Relaxed structures: Ag4Cu3Al

In Ag4Cu3Al, one Al atom in 4 was replaced by Zn, Ga or Cd. All runs used one cell of 32 atoms, in which the atoms and the lattice relaxed.

Ag4Cu3Al (P3m1), relaxed in r2SCAN (VASP):
{"group": "P3m1", "cell": {"a": 2.806, "c": 17.642}, "sites": [["Ag", "1a", 0, 0, 0.2565], ["Ag", "1b", "1/3", "2/3", 0.3956], ["Ag", "1b", "1/3", "2/3", 0.8595], ["Ag", "1c", "2/3", "1/3", 0.1177], ["Al", "1a", 0, 0, 0.9889], ["Cu", "1a", 0, 0, 0.5192], ["Cu", "1a", 0, 0, 0.7354], ["Cu", "1c", "2/3", "1/3", 0.6271]]}

Ag4Cu3Al (P3m1), relaxed in PBEsol (VASP):
{"group": "P3m1", "cell": {"a": 2.784, "c": 17.485}, "sites": [["Ag", "1a", 0, 0, 0.2566], ["Ag", "1b", "1/3", "2/3", 0.3944], ["Ag", "1b", "1/3", "2/3", 0.8601], ["Ag", "1c", "2/3", "1/3", 0.1188], ["Al", "1a", 0, 0, 0.9898], ["Cu", "1a", 0, 0, 0.5177], ["Cu", "1a", 0, 0, 0.7359], ["Cu", "1c", "2/3", "1/3", 0.6266]]}

Zn substituting for Al in Ag4Cu3Al (P3m1), 1 in 4, relaxed in r2SCAN (VASP):
{"group": "P3m1", "cell": {"a": 5.613, "c": 17.582}, "sites": [["Ag", "1a", 0, 0, 0.7439], ["Ag", "1b", "1/3", "2/3", 0.883], ["Ag", "1c", "2/3", "1/3", 0.1393], ["Ag", "1c", "2/3", "1/3", 0.6044], ["Ag", "3d", 0.0001, 0.5, 0.7437], ["Ag", "3d", 0.1667, 0.3333, 0.6045], ["Ag", "3d", 0.1668, 0.3337, 0.1406], ["Ag", "3d", 0.3336, 0.1668, 0.8823], ["Al", "3d", 0.0001, 0.5, 0.011], ["Cu", "1a", 0, 0, 0.2643], ["Cu", "1a", 0, 0, 0.481], ["Cu", "1b", "1/3", "2/3", 0.3724], ["Cu", "3d", 0.0007, 0.5003, 0.4808], ["Cu", "3d", 0.3331, 0.1666, 0.3728], ["Cu", "3d", 0.5007, 0.0014, 0.2643], ["Zn", "1a", 0, 0, 0.0114]]}

Zn substituting for Al in Ag4Cu3Al (P3m1), 1 in 4, relaxed in PBEsol (VASP):
{"group": "P3m1", "cell": {"a": 5.567, "c": 17.429}, "sites": [["Ag", "1a", 0, 0, 0.7439], ["Ag", "1b", "1/3", "2/3", 0.8819], ["Ag", "1c", "2/3", "1/3", 0.1388], ["Ag", "1c", "2/3", "1/3", 0.6057], ["Ag", "3d", 0.0001, 0.5, 0.7438], ["Ag", "3d", 0.1667, 0.3334, 0.6058], ["Ag", "3d", 0.1667, 0.3335, 0.1397], ["Ag", "3d", 0.3334, 0.1667, 0.8815], ["Al", "3d", 0.0001, 0.5, 0.0102], ["Cu", "1a", 0, 0, 0.2637], ["Cu", "1a", 0, 0, 0.4824], ["Cu", "1b", "1/3", "2/3", 0.3729], ["Cu", "3d", 0.0004, 0.5002, 0.4823], ["Cu", "3d", 0.3333, 0.1667, 0.3732], ["Cu", "3d", 0.5004, 0.0009, 0.2636], ["Zn", "1a", 0, 0, 0.0105]]}

Ga substituting for Al in Ag4Cu3Al (P3m1), 1 in 4, relaxed in r2SCAN (VASP):
{"group": "P3m1", "cell": {"a": 5.607, "c": 17.695}, "sites": [["Ag", "1a", 0, 0, 0.7427], ["Ag", "1b", "1/3", "2/3", 0.8829], ["Ag", "1c", "2/3", "1/3", 0.1392], ["Ag", "1c", "2/3", "1/3", 0.6042], ["Ag", "3d", 0.0004, 0.5002, 0.7429], ["Ag", "3d", 0.1667, 0.3334, 0.604], ["Ag", "3d", 0.1672, 0.3344, 0.1424], ["Ag", "3d", 0.3343, 0.1671, 0.8806], ["Al", "3d", 0.0001, 0.5001, 0.0109], ["Cu", "1a", 0, 0, 0.2655], ["Cu", "1a", 0, 0, 0.481], ["Cu", "1b", "1/3", "2/3", 0.3728], ["Cu", "3d", 0.0003, 0.5001, 0.4809], ["Cu", "3d", 0.3332, 0.1666, 0.3733], ["Cu", "3d", 0.5017, 0.0034, 0.2651], ["Ga", "1a", 0, 0, 0.0115]]}

Ga substituting for Al in Ag4Cu3Al (P3m1), 1 in 4, relaxed in PBEsol (VASP):
{"group": "P3m1", "cell": {"a": 5.564, "c": 17.524}, "sites": [["Ag", "1a", 0, 0, 0.7428], ["Ag", "1b", "1/3", "2/3", 0.8817], ["Ag", "1c", "2/3", "1/3", 0.1386], ["Ag", "1c", "2/3", "1/3", 0.6054], ["Ag", "3d", 0.0004, 0.5002, 0.743], ["Ag", "3d", 0.1667, 0.3334, 0.6054], ["Ag", "3d", 0.1671, 0.3342, 0.1414], ["Ag", "3d", 0.3342, 0.1671, 0.8798], ["Al", "3d", 0.0002, 0.5001, 0.0101], ["Cu", "1a", 0, 0, 0.2648], ["Cu", "1a", 0, 0, 0.4825], ["Cu", "1b", "1/3", "2/3", 0.3731], ["Cu", "3d", 0.0009, 0.5005, 0.4823], ["Cu", "3d", 0.3333, 0.1666, 0.3738], ["Cu", "3d", 0.5018, 0.0036, 0.2644], ["Ga", "1a", 0, 0, 0.0104]]}

Cd substituting for Al in Ag4Cu3Al (P3m1), 1 in 4, relaxed in r2SCAN (VASP):
{"group": "P3m1", "cell": {"a": 5.642, "c": 17.658}, "sites": [["Ag", "1a", 0, 0, 0.7415], ["Ag", "1b", "1/3", "2/3", 0.8825], ["Ag", "1c", "2/3", "1/3", 0.1383], ["Ag", "1c", "2/3", "1/3", 0.6028], ["Ag", "3d", 0.0007, 0.5004, 0.7416], ["Ag", "3d", 0.1667, 0.3335, 0.6037], ["Ag", "3d", 0.1682, 0.3364, 0.1457], ["Ag", "3d", 0.3361, 0.1681, 0.8777], ["Al", "3d", 0.0003, 0.5001, 0.0108], ["Cd", "1a", 0, 0, 0.0118], ["Cu", "1a", 0, 0, 0.2669], ["Cu", "1a", 0, 0, 0.4815], ["Cu", "1b", "1/3", "2/3", 0.3721], ["Cu", "3d", 0.0036, 0.5018, 0.4807], ["Cu", "3d", 0.3321, 0.1661, 0.3744], ["Cu", "3d", 0.5053, 0.0106, 0.2663]]}

Cd substituting for Al in Ag4Cu3Al (P3m1), 1 in 4, relaxed in PBEsol (VASP):
{"group": "P3m1", "cell": {"a": 5.591, "c": 17.525}, "sites": [["Ag", "1a", 0, 0, 0.7415], ["Ag", "1b", "1/3", "2/3", 0.8814], ["Ag", "1c", "2/3", "1/3", 0.1383], ["Ag", "1c", "2/3", "1/3", 0.6044], ["Ag", "3d", 0.0007, 0.5004, 0.7417], ["Ag", "3d", 0.1667, 0.3335, 0.6049], ["Ag", "3d", 0.168, 0.336, 0.1445], ["Ag", "3d", 0.3359, 0.1679, 0.8771], ["Al", "3d", 0.0003, 0.5001, 0.0101], ["Cd", "1a", 0, 0, 0.0107], ["Cu", "1a", 0, 0, 0.2662], ["Cu", "1a", 0, 0, 0.4827], ["Cu", "1b", "1/3", "2/3", 0.373], ["Cu", "3d", 0.0024, 0.5012, 0.4823], ["Cu", "3d", 0.3329, 0.1664, 0.3746], ["Cu", "3d", 0.5037, 0.0073, 0.2656]]}
